Relaxed structures: Mg2C3

In Mg2C3, every C atom was replaced by Si or Ge. Each began in the structure of Mg2C3, and the atoms and the lattice relaxed within its symmetry.

Mg2C3 (Pnnm), relaxed in optB88-vdW (VASP):
{"group": "Pnnm", "cell": {"a": 5.28, "b": 6.415, "c": 3.711}, "sites": [["C", "2a", 0, 0, 0], ["C", "4g", 0.2069, 0.8822, 0], ["Mg", "4g", 0.1076, 0.7082, 0.5]]}

Mg2C3 (Pnnm), relaxed in TPSS (VASP):
{"group": "Pnnm", "cell": {"a": 5.286, "b": 6.437, "c": 3.725}, "sites": [["C", "2a", 0, 0, 0], ["C", "4g", 0.2068, 0.8823, 0], ["Mg", "4g", 0.1076, 0.7084, 0.5]]}

Mg2C3 (Pnnm), relaxed in rMS-RPBEl (VASP):
{"group": "Pnnm", "cell": {"a": 5.311, "b": 6.476, "c": 3.763}, "sites": [["C", "2a", 0, 0, 0], ["C", "4g", 0.2059, 0.8819, 0], ["Mg", "4g", 0.1071, 0.7085, 0.5]]}

Mg2C3 (Pnnm), relaxed in rev-vdW-DF2 (CP2K):
{"group": "Pnnm", "cell": {"a": 5.325, "b": 6.418, "c": 3.728}, "sites": [["C", "2a", 0, 0, 0], ["C", "4g", 0.2057, 0.8825, 0], ["Mg", "4g", 0.1055, 0.7112, 0.5]]}

Mg2Si3 (Pnnm), unstable to distortion according to a learned potential, relaxed in optB88-vdW (VASP):
{"group": "Pnnm", "cell": {"a": 5.733, "b": 6.528, "c": 5.225}, "sites": [["Mg", "4g", 0.1081, 0.7684, 0.5], ["Si", "2a", 0, 0, 0], ["Si", "4g", 0.1393, 0.6314, 0]]}

Mg2Si3 (Pnnm), unstable to distortion according to a learned potential, relaxed in TPSS (VASP):
{"group": "Pnnm", "cell": {"a": 5.695, "b": 6.439, "c": 5.274}, "sites": [["Mg", "4g", 0.1053, 0.7658, 0.5], ["Si", "2a", 0, 0, 0], ["Si", "4g", 0.1349, 0.635, 0]]}

Mg2Si3 (Pnnm), unstable to distortion according to a learned potential, relaxed in rMS-RPBEl (VASP):
{"group": "Pnnm", "cell": {"a": 5.727, "b": 6.441, "c": 5.283}, "sites": [["Mg", "4g", 0.1036, 0.7656, 0.5], ["Si", "2a", 0, 0, 0], ["Si", "4g", 0.1356, 0.6341, 0]]}

Mg2Ge3 (Pnnm), unstable to distortion according to a learned potential, relaxed in optB88-vdW (VASP):
{"group": "Pnnm", "cell": {"a": 5.686, "b": 7.627, "c": 4.893}, "sites": [["Ge", "2a", 0, 0, 0], ["Ge", "4g", 0.159, 0.6199, 0], ["Mg", "4g", 0.143, 0.7847, 0.5]]}

Mg2Ge3 (Pnnm), unstable to distortion according to a learned potential, relaxed in TPSS (VASP):
{"group": "Pnnm", "cell": {"a": 5.631, "b": 7.609, "c": 4.936}, "sites": [["Ge", "2a", 0, 0, 0], ["Ge", "4g", 0.157, 0.6214, 0], ["Mg", "4g", 0.1395, 0.7835, 0.5]]}

Mg2Ge3 (Pnnm), unstable to distortion according to a learned potential, relaxed in rMS-RPBEl (VASP):
{"group": "Pnnm", "cell": {"a": 5.66, "b": 7.497, "c": 4.973}, "sites": [["Ge", "2a", 0, 0, 0], ["Ge", "4g", 0.1548, 0.628, 0], ["Mg", "4g", 0.139, 0.7872, 0.5]]}
